Relaxed structures: Bi2Sb2Se3Te3

Biaxial strain was applied to Bi2Sb2Se3Te3 in the (001) plane. Positive strain is tensile. Indices refer to the conventional cell of the ordered crystal (Pm). The atoms and the rest of the lattice relaxed, so that the only stress is the imposed one.

Bi2Sb2Se3Te3 (Pm), relaxed in PBE+D3(BJ) (VASP):
{"group": "Pm", "cell": {"a": 7.285, "b": 4.201, "c": 10.14, "beta": 104.01}, "sites": [["Bi", "1a", 0.4022, 0, 0.1987], ["Bi", "1a", 0.5851, 0, 0.8094], ["Sb", "1b", 0.106, 0.5, 0.7948], ["Sb", "1b", 0.9054, 0.5, 0.1974], ["Se", "1a", 0.2079, 0, 0.6403], ["Se", "1b", 0.2748, 0.5, 0.3525], ["Se", "1b", 0.5004, 0.5, 0.0076], ["Te", "1a", 0.002, 0, 0.9924], ["Te", "1a", 0.8101, 0, 0.3779], ["Te", "1b", 0.7062, 0.5, 0.6288]]}

Bi2Sb2Se3Te3 (Pm), -0.5% biaxial strain in the (001) plane, relaxed in PBE+D3(BJ) (VASP):
{"group": "Pm", "cell": {"a": 7.249, "b": 4.18, "c": 10.192, "beta": 103.88}, "sites": [["Bi", "1a", 0.4028, 0, 0.1989], ["Bi", "1a", 0.5854, 0, 0.8102], ["Sb", "1b", 0.1053, 0.5, 0.7944], ["Sb", "1b", 0.9047, 0.5, 0.1968], ["Se", "1a", 0.2077, 0, 0.6403], ["Se", "1b", 0.2749, 0.5, 0.3522], ["Se", "1b", 0.5008, 0.5, 0.0076], ["Te", "1a", 0.0022, 0, 0.9926], ["Te", "1a", 0.8103, 0, 0.3779], ["Te", "1b", 0.7059, 0.5, 0.629]]}

Bi2Sb2Se3Te3 (Pm), -1% biaxial strain in the (001) plane, relaxed in PBE+D3(BJ) (VASP):
{"group": "Pm", "cell": {"a": 7.212, "b": 4.159, "c": 10.243, "beta": 103.75}, "sites": [["Bi", "1a", 0.4035, 0, 0.1991], ["Bi", "1a", 0.5857, 0, 0.8109], ["Sb", "1b", 0.1047, 0.5, 0.794], ["Sb", "1b", 0.904, 0.5, 0.1962], ["Se", "1a", 0.2076, 0, 0.6403], ["Se", "1b", 0.2749, 0.5, 0.3519], ["Se", "1b", 0.5011, 0.5, 0.0077], ["Te", "1a", 0.0025, 0, 0.9928], ["Te", "1a", 0.8106, 0, 0.3778], ["Te", "1b", 0.7054, 0.5, 0.6292]]}

Bi2Sb2Se3Te3 (Pm), -1.5% biaxial strain in the (001) plane, relaxed in PBE+D3(BJ) (VASP):
{"group": "Pm", "cell": {"a": 7.176, "b": 4.138, "c": 10.292, "beta": 103.62}, "sites": [["Bi", "1a", 0.4041, 0, 0.1993], ["Bi", "1a", 0.5861, 0, 0.8117], ["Sb", "1b", 0.1041, 0.5, 0.7935], ["Sb", "1b", 0.9033, 0.5, 0.1957], ["Se", "1a", 0.2075, 0, 0.6401], ["Se", "1b", 0.2749, 0.5, 0.3517], ["Se", "1b", 0.5013, 0.5, 0.0078], ["Te", "1a", 0.0028, 0, 0.993], ["Te", "1a", 0.8109, 0, 0.3778], ["Te", "1b", 0.7049, 0.5, 0.6294]]}

Bi2Sb2Se3Te3 (Pm), -1.5% biaxial strain in the (001) plane, other dimensions held, relaxed in PBE+D3(BJ) (VASP):
{"group": "Pm", "cell": {"a": 7.176, "b": 4.138, "c": 10.131, "beta": 103.81}, "sites": [["Bi", "1a", 0.4036, 0, 0.2025], ["Bi", "1a", 0.5854, 0, 0.8109], ["Sb", "1b", 0.1042, 0.5, 0.7906], ["Sb", "1b", 0.9033, 0.5, 0.1961], ["Se", "1a", 0.2079, 0, 0.6353], ["Se", "1b", 0.2753, 0.5, 0.357], ["Se", "1b", 0.5014, 0.5, 0.0092], ["Te", "1a", 0.0037, 0, 0.9917], ["Te", "1a", 0.812, 0, 0.3804], ["Te", "1b", 0.7032, 0.5, 0.6262]]}
